Relaxed structures: BaYFe2O5

In BaYFe2O5, every Ba atom was replaced by Ca or Sr. Each began in the structure of BaYFe2O5, and the atoms and the lattice relaxed within its symmetry.

BaYFe2O5 (P4/mmm), spin-polarized, not the ground state, unstable to distortion according to a learned potential, relaxed in r2SCAN:
{"group": "P4/mmm", "cell": {"a": 3.928, "c": 7.434}, "sites": [["Ba", "1a", 0, 0, 0], ["Fe", "2h", 0.5, 0.5, 0.272], ["O", "1c", 0.5, 0.5, 0], ["O", "4i", 0, 0.5, 0.3104], ["Y", "1b", 0, 0, 0.5]]}

BaYFe2O5 (P4/mmm), spin-polarized, not the ground state, unstable to distortion according to a learned potential, relaxed in HSE12s:
{"group": "P4/mmm", "cell": {"a": 3.916, "c": 7.426}, "sites": [["Ba", "1a", 0, 0, 0], ["Fe", "2h", 0.5, 0.5, 0.2722], ["O", "1c", 0.5, 0.5, 0], ["O", "4i", 0, 0.5, 0.3114], ["Y", "1b", 0, 0, 0.5]]}

BaYFe2O5 (P4/mmm), spin-polarized, not the ground state, unstable to distortion according to a learned potential, relaxed in HSE06:
{"group": "P4/mmm", "cell": {"a": 3.927, "c": 7.466}, "sites": [["Ba", "1a", 0, 0, 0], ["Fe", "2h", 0.5, 0.5, 0.272], ["O", "1c", 0.5, 0.5, 0], ["O", "4i", 0, 0.5, 0.3121], ["Y", "1b", 0, 0, 0.5]]}

CaYFe2O5 (P4/mmm), spin-polarized, unstable to distortion according to a learned potential, relaxed in PBEsol:
{"group": "P4/mmm", "cell": {"a": 3.778, "c": 7.006}, "sites": [["Ca", "1a", 0, 0, 0], ["Fe", "2h", 0.5, 0.5, 0.276], ["O", "1c", 0.5, 0.5, 0], ["O", "4i", 0, 0.5, 0.294], ["Y", "1b", 0, 0, 0.5]]}

CaYFe2O5 (P4/mmm), spin-polarized, unstable to distortion according to a learned potential, relaxed in HSE12s:
{"group": "P4/mmm", "cell": {"a": 3.855, "c": 7.271}, "sites": [["Ca", "1a", 0, 0, 0], ["Fe", "2h", 0.5, 0.5, 0.2699], ["O", "1c", 0.5, 0.5, 0], ["O", "4i", 0, 0.5, 0.3048], ["Y", "1b", 0, 0, 0.5]]}

CaYFe2O5 (P4/mmm), spin-polarized, unstable to distortion according to a learned potential, relaxed in HSE06:
{"group": "P4/mmm", "cell": {"a": 3.868, "c": 7.308}, "sites": [["Ca", "1a", 0, 0, 0], ["Fe", "2h", 0.5, 0.5, 0.2699], ["O", "1c", 0.5, 0.5, 0], ["O", "4i", 0, 0.5, 0.3058], ["Y", "1b", 0, 0, 0.5]]}

SrYFe2O5 (P4/mmm), spin-polarized, unstable to distortion according to a learned potential, relaxed in PBEsol:
{"group": "P4/mmm", "cell": {"a": 3.804, "c": 7.101}, "sites": [["Fe", "2h", 0.5, 0.5, 0.2766], ["O", "1c", 0.5, 0.5, 0], ["O", "4i", 0, 0.5, 0.2981], ["Sr", "1a", 0, 0, 0], ["Y", "1b", 0, 0, 0.5]]}

SrYFe2O5 (P4/mmm), spin-polarized, unstable to distortion according to a learned potential, relaxed in HSE12s:
{"group": "P4/mmm", "cell": {"a": 3.879, "c": 7.325}, "sites": [["Fe", "2h", 0.5, 0.5, 0.2708], ["O", "1c", 0.5, 0.5, 0], ["O", "4i", 0, 0.5, 0.3071], ["Sr", "1a", 0, 0, 0], ["Y", "1b", 0, 0, 0.5]]}

SrYFe2O5 (P4/mmm), spin-polarized, unstable to distortion according to a learned potential, relaxed in HSE06:
{"group": "P4/mmm", "cell": {"a": 3.892, "c": 7.363}, "sites": [["Fe", "2h", 0.5, 0.5, 0.2707], ["O", "1c", 0.5, 0.5, 0], ["O", "4i", 0, 0.5, 0.308], ["Sr", "1a", 0, 0, 0], ["Y", "1b", 0, 0, 0.5]]}

CaYFe2O5 (P4/mmm), held on the lattice of BaYFe2O5, spin-polarized, relaxed in r2SCAN:
{"group": "P4/mmm", "cell": {"a": 3.928, "c": 7.435}, "sites": [["Ca", "1a", 0, 0, 0], ["Fe", "2h", 0.5, 0.5, 0.2681], ["O", "1c", 0.5, 0.5, 0], ["O", "4i", 0, 0.5, 0.3062], ["Y", "1b", 0, 0, 0.5]]}

CaYFe2O5 (P4/mmm), held on the lattice of BaYFe2O5, spin-polarized, relaxed in PBEsol:
{"group": "P4/mmm", "cell": {"a": 3.843, "c": 7.268}, "sites": [["Ca", "1a", 0, 0, 0], ["Fe", "2h", 0.5, 0.5, 0.2734], ["O", "1c", 0.5, 0.5, 0], ["O", "4i", 0, 0.5, 0.2988], ["Y", "1b", 0, 0, 0.5]]}

CaYFe2O5 (P4/mmm), held on the lattice of BaYFe2O5, spin-polarized, relaxed in HSE12s:
{"group": "P4/mmm", "cell": {"a": 3.916, "c": 7.428}, "sites": [["Ca", "1a", 0, 0, 0], ["Fe", "2h", 0.5, 0.5, 0.2687], ["O", "1c", 0.5, 0.5, 0], ["O", "4i", 0, 0.5, 0.307], ["Y", "1b", 0, 0, 0.5]]}

CaYFe2O5 (P4/mmm), held on the lattice of BaYFe2O5, spin-polarized, relaxed in HSE06:
{"group": "P4/mmm", "cell": {"a": 3.927, "c": 7.466}, "sites": [["Ca", "1a", 0, 0, 0], ["Fe", "2h", 0.5, 0.5, 0.2686], ["O", "1c", 0.5, 0.5, 0], ["O", "4i", 0, 0.5, 0.3081], ["Y", "1b", 0, 0, 0.5]]}
